Relaxed structures: WCrB

Films of WCrB with (100) faces were cut to different thicknesses. Each has the bulk's composition, and bare surfaces. Indices refer to the conventional cell of the ordered crystal (Immm). The in-plane lattice was held at the bulk's, and all atoms relaxed.

The (100) surface of WCrB (Immm), 4.6 Å film, relaxed in r2SCAN:
18
Lattice="9.132 0 0 0 4.644 0 0 0 16.0426" pbc="T T F"
B 0.909 0 6.505
B 8.223 0 6.505
W 1.872 2.322 6.59
W 7.26 2.322 6.59
Cr 4.566 1.092 6.655
Cr 4.566 3.552 6.655
W 2.606 0 8.021
W 6.526 0 8.021
Cr 0 1.186 8.021
B 3.489 2.322 8.021
B 5.643 2.322 8.021
Cr 0 3.458 8.021
Cr 4.566 1.092 9.388
Cr 4.566 3.552 9.388
B 0.909 0 9.538
B 8.223 0 9.538
W 1.872 2.322 9.453
W 7.26 2.322 9.453

The (100) surface of WCrB (Immm), 4.6 Å film, relaxed in PBEsol:
18
Lattice="9.0944 0 0 0 4.6309 0 0 0 16.0426" pbc="T T F"
B 0.909 0 6.5
B 8.186 0 6.5
W 1.839 2.315 6.591
W 7.255 2.315 6.591
Cr 4.547 1.093 6.668
Cr 4.547 3.538 6.668
W 2.587 0 8.021
W 6.507 0 8.021
Cr 0 1.171 8.021
B 3.452 2.315 8.021
B 5.642 2.315 8.021
Cr 0 3.459 8.021
Cr 4.547 1.093 9.375
Cr 4.547 3.538 9.375
B 0.909 0 9.542
B 8.186 0 9.542
W 1.839 2.315 9.452
W 7.255 2.315 9.452

The (100) surface of WCrB (Immm), 6.1 Å film, relaxed in r2SCAN:
24
Lattice="9.132 0 0 0 4.644 0 0 0 17.5639" pbc="T T F"
B 0.854 0 6.495
B 8.278 0 6.495
Cr 4.566 1.086 6.609
Cr 4.566 3.558 6.609
W 1.795 2.322 6.662
W 7.337 2.322 6.662
W 2.603 0 7.897
W 6.529 0 7.897
B 3.515 2.322 7.987
B 5.617 2.322 7.987
Cr 0 1.196 8.117
Cr 0 3.448 8.117
Cr 4.566 1.126 9.447
Cr 4.566 3.518 9.447
B 1.051 0 9.577
B 8.081 0 9.577
W 1.963 2.322 9.667
W 7.169 2.322 9.667
W 2.771 0 10.902
W 6.361 0 10.902
Cr 0 1.236 10.955
Cr 0 3.408 10.955
B 3.712 2.322 11.068
B 5.42 2.322 11.068

The (100) surface of WCrB (Immm), 6.1 Å film, relaxed in PBEsol:
24
Lattice="9.0944 0 0 0 4.6309 0 0 0 17.5639" pbc="T T F"
B 0.857 0 6.516
B 8.237 0 6.516
Cr 4.547 1.087 6.614
Cr 4.547 3.544 6.614
W 1.765 2.315 6.662
W 7.33 2.315 6.662
W 2.592 0 7.914
W 6.503 0 7.914
B 3.484 2.315 7.975
B 5.611 2.315 7.975
Cr 0 1.181 8.135
Cr 0 3.45 8.135
Cr 4.547 1.134 9.429
Cr 4.547 3.497 9.429
B 1.064 0 9.589
B 8.031 0 9.589
W 1.955 2.315 9.65
W 7.139 2.315 9.65
W 2.782 0 10.902
W 6.312 0 10.902
Cr 0 1.228 10.95
Cr 0 3.403 10.95
B 3.69 2.315 11.048
B 5.405 2.315 11.048

The (100) surface of WCrB (Immm), 7.6 Å film, relaxed in r2SCAN:
30
Lattice="9.132 0 0 0 4.644 0 0 0 19.0852" pbc="T T F"
B 0.87 0 6.511
B 8.262 0 6.511
Cr 4.566 1.088 6.602
W 1.866 2.322 6.633
W 7.266 2.322 6.633
Cr 4.566 3.556 6.602
W 2.621 0 7.929
W 6.511 0 7.929
B 3.597 2.322 8.009
B 5.535 2.322 8.009
Cr 0 1.193 8.083
Cr 0 3.451 8.083
B 1.04 0 9.543
B 8.092 0 9.543
Cr 4.566 1.105 9.543
W 1.961 2.322 9.543
W 7.171 2.322 9.543
Cr 4.566 3.539 9.543
Cr 0 1.193 11.002
Cr 0 3.451 11.002
B 3.597 2.322 11.076
B 5.535 2.322 11.076
W 2.621 0 11.156
W 6.511 0 11.156
Cr 4.566 1.088 12.483
W 1.866 2.322 12.452
W 7.266 2.322 12.452
Cr 4.566 3.556 12.483
B 0.87 0 12.574
B 8.262 0 12.574

The (100) surface of WCrB (Immm), 7.6 Å film, relaxed in PBEsol:
30
Lattice="9.0944 0 0 0 4.6309 0 0 0 19.0852" pbc="T T F"
B 0.873 0 6.521
B 8.222 0 6.521
Cr 4.547 1.087 6.607
W 1.849 2.315 6.641
W 7.246 2.315 6.641
Cr 4.547 3.544 6.607
W 2.611 0 7.941
W 6.483 0 7.941
B 3.581 2.315 8.011
B 5.514 2.315 8.011
Cr 0 1.184 8.089
Cr 0 3.447 8.089
B 1.038 0 9.543
B 8.056 0 9.543
Cr 4.547 1.107 9.543
W 1.952 2.315 9.543
W 7.142 2.315 9.543
Cr 4.547 3.524 9.543
Cr 0 1.184 10.996
Cr 0 3.447 10.996
W 2.611 0 11.144
W 6.483 0 11.144
B 3.581 2.315 11.075
B 5.514 2.315 11.075
W 1.849 2.315 12.444
W 7.246 2.315 12.444
Cr 4.547 1.087 12.478
Cr 4.547 3.544 12.478
B 0.873 0 12.564
B 8.222 0 12.564

The (100) surface of WCrB (Immm), 9.1 Å film, relaxed in r2SCAN:
36
Lattice="9.132 0 0 0 4.644 0 0 0 20.6065" pbc="T T F"
B 0.873 0 6.493
B 8.259 0 6.493
Cr 4.566 1.078 6.618
W 1.868 2.322 6.627
W 7.264 2.322 6.627
Cr 4.566 3.566 6.618
W 2.607 0 7.933
W 6.525 0 7.933
B 3.583 2.322 8.009
B 5.549 2.322 8.009
Cr 0 1.196 8.052
Cr 0 3.448 8.052
B 0.952 0 9.544
B 8.18 0 9.544
Cr 4.566 1.11 9.517
Cr 4.566 3.534 9.517
W 1.948 2.322 9.556
W 7.184 2.322 9.556
W 2.618 0 11.051
W 6.514 0 11.051
Cr 0 1.212 11.09
B 3.614 2.322 11.062
B 5.518 2.322 11.062
Cr 0 3.432 11.09
B 0.983 0 12.597
B 8.149 0 12.597
Cr 4.566 1.126 12.554
Cr 4.566 3.518 12.554
W 1.959 2.322 12.673
W 7.173 2.322 12.673
W 2.698 0 13.98
W 6.434 0 13.98
Cr 0 1.244 13.989
Cr 0 3.4 13.989
B 3.693 2.322 14.114
B 5.439 2.322 14.114

The (100) surface of WCrB (Immm), 9.1 Å film, relaxed in PBEsol:
36
Lattice="9.0944 0 0 0 4.6309 0 0 0 20.6065" pbc="T T F"
B 0.876 0 6.506
B 8.218 0 6.506
Cr 4.547 1.075 6.629
W 1.836 2.315 6.637
W 7.259 2.315 6.637
Cr 4.547 3.555 6.629
W 2.594 0 7.954
W 6.5 0 7.954
B 3.554 2.315 8.006
B 5.54 2.315 8.006
Cr 0 1.182 8.066
Cr 0 3.449 8.066
Cr 4.547 1.115 9.507
Cr 4.547 3.516 9.507
B 0.95 0 9.558
B 8.145 0 9.558
W 1.933 2.315 9.556
W 7.161 2.315 9.556
B 3.597 2.315 11.049
B 5.497 2.315 11.049
W 2.614 0 11.051
W 6.481 0 11.051
Cr 0 1.201 11.099
Cr 0 3.43 11.099
Cr 4.547 1.133 12.541
Cr 4.547 3.498 12.541
B 0.993 0 12.6
B 8.102 0 12.6
W 1.953 2.315 12.653
W 7.141 2.315 12.653
W 2.711 0 13.969
W 6.383 0 13.969
Cr 0 1.24 13.977
Cr 0 3.391 13.977
B 3.671 2.315 14.101
B 5.424 2.315 14.101
